Relaxed structures: SrPb3S4

In SrPb3S4, one S atom in 16 (next to 5 Pb and 1 Sr) was replaced by P, Cl or Sb. All runs used one cell of 32 atoms, in which the atoms and the lattice relaxed.

SrPb3S4 (Cmmm), relaxed in PBEsol:
{"group": "Cmmm", "cell": {"a": 8.387, "b": 11.852, "c": 4.187}, "sites": [["Pb", "2b", 0, 0.5, 0], ["Pb", "4f", 0.25, 0.25, 0.5], ["S", "4h", 0.2485, 0, 0.5], ["S", "4i", 0, 0.2493, 0], ["Sr", "2a", 0, 0, 0]]}

SrPb3S4 (Cmmm), relaxed in r2SCAN+rVV10:
{"group": "Cmmm", "cell": {"a": 8.443, "b": 11.932, "c": 4.216}, "sites": [["Pb", "2b", 0, 0.5, 0], ["Pb", "4f", 0.25, 0.25, 0.5], ["S", "4h", 0.2486, 0, 0.5], ["S", "4i", 0, 0.2493, 0], ["Sr", "2a", 0, 0, 0]]}

P substituting for S (next to 5 Pb and 1 Sr) in SrPb3S4 (Cmmm), 1 in 16, relaxed in r2SCAN:
{"group": "Imm2", "cell": {"a": 8.443, "b": 16.905, "c": 12.011}, "sites": [["P", "2b", 0, 0.5, 0.7468], ["Pb", "2a", 0, 0, 0.5019], ["Pb", "2b", 0, 0.5, 0.5059], ["Pb", "4d", 0, 0.2494, 0.4983], ["Pb", "8e", 0.2426, 0.379, 0.7514], ["Pb", "8e", 0.2472, 0.3745, 0.2525], ["S", "2a", 0, 0, 0.2489], ["S", "2a", 0, 0, 0.7497], ["S", "2b", 0, 0.5, 0.2463], ["S", "4d", 0, 0.25, 0.7508], ["S", "4d", 0, 0.2525, 0.2502], ["S", "8e", 0.2479, 0.1254, 0.998], ["S", "8e", 0.2491, 0.3749, 0.9979], ["Sr", "2a", 0, 0, 0.9989], ["Sr", "2b", 0, 0.5, 0.0021], ["Sr", "4d", 0, 0.25, 0.0008]]}

P substituting for S (next to 5 Pb and 1 Sr) in SrPb3S4 (Cmmm), 1 in 16, relaxed in PBEsol:
{"group": "Imm2", "cell": {"a": 8.348, "b": 16.708, "c": 11.869}, "sites": [["P", "2b", 0, 0.5, 0.7471], ["Pb", "2a", 0, 0, 0.5016], ["Pb", "2b", 0, 0.5, 0.5053], ["Pb", "4d", 0, 0.2497, 0.4989], ["Pb", "8e", 0.2432, 0.3787, 0.7501], ["Pb", "8e", 0.2475, 0.3745, 0.2508], ["S", "2a", 0, 0, 0.2493], ["S", "2a", 0, 0, 0.7501], ["S", "2b", 0, 0.5, 0.247], ["S", "4d", 0, 0.2497, 0.7506], ["S", "4d", 0, 0.2517, 0.2501], ["S", "8e", 0.2478, 0.1253, 0.9993], ["S", "8e", 0.2492, 0.3748, 0.9994], ["Sr", "2a", 0, 0, 0.9992], ["Sr", "2b", 0, 0.5, 0.0017], ["Sr", "4d", 0, 0.25, 0.0007]]}

P substituting for S (next to 5 Pb and 1 Sr) in SrPb3S4 (Cmmm), 1 in 16, relaxed in r2SCAN+rVV10:
{"group": "Imm2", "cell": {"a": 8.405, "b": 16.821, "c": 11.95}, "sites": [["P", "2b", 0, 0.5, 0.7467], ["Pb", "2a", 0, 0, 0.5019], ["Pb", "2b", 0, 0.5, 0.5055], ["Pb", "4d", 0, 0.2496, 0.4988], ["Pb", "8e", 0.2429, 0.3788, 0.7505], ["Pb", "8e", 0.2474, 0.3745, 0.2514], ["S", "2a", 0, 0, 0.2492], ["S", "2a", 0, 0, 0.7501], ["S", "2b", 0, 0.5, 0.2464], ["S", "4d", 0, 0.2499, 0.7509], ["S", "4d", 0, 0.2522, 0.2502], ["S", "8e", 0.2479, 0.1253, 0.9988], ["S", "8e", 0.2492, 0.3749, 0.9988], ["Sr", "2a", 0, 0, 0.9991], ["Sr", "2b", 0, 0.5, 0.0016], ["Sr", "4d", 0, 0.25, 0.0009]]}

Cl substituting for S (next to 5 Pb and 1 Sr) in SrPb3S4 (Cmmm), 1 in 16, relaxed in r2SCAN:
{"group": "Imm2", "cell": {"a": 8.479, "b": 17.11, "c": 12.02}, "sites": [["Cl", "2b", 0, 0.5, 0.2372], ["Pb", "2a", 0, 0, 0.5027], ["Pb", "2b", 0, 0.5, 0.512], ["Pb", "4d", 0, 0.2514, 0.4966], ["Pb", "8e", 0.237, 0.1306, 0.7506], ["Pb", "8e", 0.2441, 0.1245, 0.251], ["S", "2a", 0, 0, 0.2489], ["S", "2a", 0, 0, 0.7505], ["S", "2b", 0, 0.5, 0.7457], ["S", "4d", 0, 0.248, 0.7528], ["S", "4d", 0, 0.2498, 0.2511], ["S", "8e", 0.2481, 0.1252, 0.9998], ["S", "8e", 0.2488, 0.3752, 0.9996], ["Sr", "2a", 0, 0, 0.9991], ["Sr", "2b", 0, 0.5, 0.9935], ["Sr", "4d", 0, 0.2507, 0.0026]]}

Cl substituting for S (next to 5 Pb and 1 Sr) in SrPb3S4 (Cmmm), 1 in 16, relaxed in PBEsol:
{"group": "Imm2", "cell": {"a": 8.376, "b": 16.892, "c": 11.875}, "sites": [["Cl", "2b", 0, 0.5, 0.7611], ["Pb", "2a", 0, 0, 0.498], ["Pb", "2b", 0, 0.5, 0.4892], ["Pb", "4d", 0, 0.251, 0.5027], ["Pb", "8e", 0.2378, 0.1304, 0.2497], ["Pb", "8e", 0.2448, 0.1246, 0.7494], ["S", "2a", 0, 0, 0.2494], ["S", "2a", 0, 0, 0.7509], ["S", "2b", 0, 0.5, 0.2534], ["S", "4d", 0, 0.2495, 0.2478], ["S", "4d", 0, 0.2503, 0.7494], ["S", "8e", 0.2482, 0.1251, 0], ["S", "8e", 0.2486, 0.3751, 0.9999], ["Sr", "2a", 0, 0, 0.0007], ["Sr", "2b", 0, 0.5, 0.006], ["Sr", "4d", 0, 0.2506, 0.9978]]}

Cl substituting for S (next to 5 Pb and 1 Sr) in SrPb3S4 (Cmmm), 1 in 16, relaxed in r2SCAN+rVV10:
{"group": "Imm2", "cell": {"a": 8.431, "b": 17.015, "c": 11.954}, "sites": [["Cl", "2b", 0, 0.5, 0.2376], ["Pb", "2a", 0, 0, 0.5024], ["Pb", "2b", 0, 0.5, 0.5107], ["Pb", "4d", 0, 0.2511, 0.4971], ["Pb", "8e", 0.2378, 0.1304, 0.7504], ["Pb", "8e", 0.2446, 0.1246, 0.2507], ["S", "2a", 0, 0, 0.249], ["S", "2a", 0, 0, 0.7507], ["S", "2b", 0, 0.5, 0.7456], ["S", "4d", 0, 0.2485, 0.7525], ["S", "4d", 0, 0.2501, 0.2509], ["S", "8e", 0.2482, 0.1252, 0.0001], ["S", "8e", 0.2486, 0.3752, 0.0001], ["Sr", "2a", 0, 0, 0.9993], ["Sr", "2b", 0, 0.5, 0.9934], ["Sr", "4d", 0, 0.2507, 0.0025]]}

Sb substituting for S (next to 5 Pb and 1 Sr) in SrPb3S4 (Cmmm), 1 in 16, spin-polarized, relaxed in r2SCAN:
{"group": "Imm2", "cell": {"a": 8.498, "b": 17.043, "c": 12.11}, "sites": [["Pb", "2a", 0, 0, 0.5023], ["Pb", "2b", 0, 0.5, 0.4909], ["Pb", "4d", 0, 0.2519, 0.5021], ["Pb", "8e", 0.2434, 0.1271, 0.2565], ["Pb", "8e", 0.2477, 0.1256, 0.7545], ["S", "2a", 0, 0, 0.2507], ["S", "2a", 0, 0, 0.7511], ["S", "2b", 0, 0.5, 0.249], ["S", "4d", 0, 0.2491, 0.7509], ["S", "4d", 0, 0.2575, 0.2498], ["S", "8e", 0.2475, 0.1252, 0.993], ["S", "8e", 0.25, 0.1253, 0.4951], ["Sb", "2b", 0, 0.5, 0.7435], ["Sr", "2a", 0, 0, 0.0005], ["Sr", "2b", 0, 0.5, 0.0108], ["Sr", "4d", 0, 0.2505, 0.9995]]}

Sb substituting for S (next to 5 Pb and 1 Sr) in SrPb3S4 (Cmmm), 1 in 16, spin-polarized, relaxed in PBEsol:
{"group": "Imm2", "cell": {"a": 8.4, "b": 16.823, "c": 11.939}, "sites": [["Pb", "2a", 0, 0, 0.5006], ["Pb", "2b", 0, 0.5, 0.4925], ["Pb", "4d", 0, 0.2513, 0.5015], ["Pb", "8e", 0.2433, 0.1276, 0.252], ["Pb", "8e", 0.248, 0.1251, 0.7512], ["S", "2a", 0, 0, 0.2502], ["S", "2a", 0, 0, 0.7506], ["S", "2b", 0, 0.5, 0.2495], ["S", "4d", 0, 0.249, 0.75], ["S", "4d", 0, 0.2571, 0.2493], ["S", "8e", 0.2469, 0.1254, 0.9975], ["S", "8e", 0.2498, 0.1254, 0.4991], ["Sb", "2b", 0, 0.5, 0.7459], ["Sr", "2a", 0, 0, 0.0005], ["Sr", "2b", 0, 0.5, 0.0117], ["Sr", "4d", 0, 0.2507, 0.9989]]}

Sb substituting for S (next to 5 Pb and 1 Sr) in SrPb3S4 (Cmmm), 1 in 16, spin-polarized, relaxed in r2SCAN+rVV10:
{"group": "Imm2", "cell": {"a": 8.454, "b": 16.949, "c": 12.018}, "sites": [["Pb", "2a", 0, 0, 0.5014], ["Pb", "2b", 0, 0.5, 0.4917], ["Pb", "4d", 0, 0.2516, 0.5016], ["Pb", "8e", 0.2433, 0.1274, 0.2536], ["Pb", "8e", 0.2476, 0.1254, 0.7524], ["S", "2a", 0, 0, 0.2503], ["S", "2a", 0, 0, 0.7509], ["S", "2b", 0, 0.5, 0.2498], ["S", "4d", 0, 0.2491, 0.7505], ["S", "4d", 0, 0.2577, 0.2495], ["S", "8e", 0.2474, 0.1252, 0.9958], ["S", "8e", 0.25, 0.3747, 0.9975], ["Sb", "2b", 0, 0.5, 0.7446], ["Sr", "2a", 0, 0, 0.0005], ["Sr", "2b", 0, 0.5, 0.0114], ["Sr", "4d", 0, 0.2506, 0.9994]]}
